Relaxed structures: Sn3Si

Films of Sn3Si with (11-20) faces were cut to different thicknesses. Hydrogen caps every broken bond. Indices refer to the conventional cell of the ordered crystal (R3m). On the cubic axes of the simpler crystal in which Si and Sn aren't told apart, (11-20) is of the type {110}. The in-plane lattice was held at the bulk's, and all atoms relaxed.

The (11-20) surface of Sn3Si (R3m), 4.5 Å film, hydrogen-capped, relaxed in PBE (GPAW):
16
Lattice="7.8023 -0.0017 0 -2.576 7.328 0 0 0 18.145" pbc="T T F"
H 7.166 0.184 6.528
H 5.752 4.359 6.541
H 2.219 4.171 6.624
H 3.212 0.359 6.82
Sn 6.39 0.857 7.926
Sn -1.278 3.678 7.937
Sn 1.381 4.658 8.065
Si 1.374 7.277 8.069
Sn 2.669 0.994 10.08
Si 2.662 3.613 10.076
Sn 0.01 0.014 10.208
Sn 5.102 4.521 10.219
H 1.924 4.023 11.325
H 3.507 0.507 11.521
H 7.04 0.695 11.604
H 5.878 3.847 11.617

The (11-20) surface of Sn3Si (R3m), 6.7 Å film, hydrogen-capped, relaxed in PBE (GPAW):
20
Lattice="7.8023 -0.0017 0 -2.576 7.328 0 0 0 20.3925" pbc="T T F"
H 7.114 0.148 6.488
H 5.8 4.383 6.487
H 2.277 4.192 6.69
H 3.164 0.346 6.886
Sn 6.376 0.858 7.892
Sn -1.268 3.676 7.893
Sn 1.396 4.651 8.119
Si 1.358 7.286 8.124
Sn 7.788 0.02 10.196
Sn 2.685 0.977 10.196
Si 2.642 3.644 10.196
Sn 5.12 4.519 10.196
Sn 1.396 4.651 12.274
Si 1.358 7.286 12.268
Sn 6.376 0.858 12.501
Sn -1.268 3.676 12.499
H 3.164 0.346 13.507
H 2.277 4.192 13.702
H 7.114 0.148 13.904
H 5.8 4.383 13.906

The (11-20) surface of Sn3Si (R3m), 9.0 Å film, hydrogen-capped, relaxed in PBE (GPAW):
24
Lattice="7.8023 -0.0017 0 -2.576 7.328 0 0 0 22.6399" pbc="T T F"
H 7.076 0.142 6.441
H 5.834 4.394 6.443
H 2.3 4.192 6.749
H 3.138 0.339 6.942
Sn 6.375 0.858 7.86
Sn -1.273 3.676 7.864
Sn 1.389 4.647 8.162
Si 1.364 7.284 8.162
Sn -0.002 0.021 10.16
Sn 5.111 4.525 10.165
Sn 2.705 0.97 10.251
Si 2.631 3.651 10.251
Sn 1.417 4.634 12.389
Si 1.343 7.315 12.389
Sn 6.399 0.861 12.475
Sn -1.29 3.685 12.48
Sn 2.677 0.983 14.478
Si 2.652 3.62 14.478
Sn 0.015 0.012 14.776
Sn 5.087 4.522 14.78
H 1.85 4.003 15.698
H 3.588 0.528 15.891
H 7.122 0.73 16.197
H 5.788 3.806 16.199
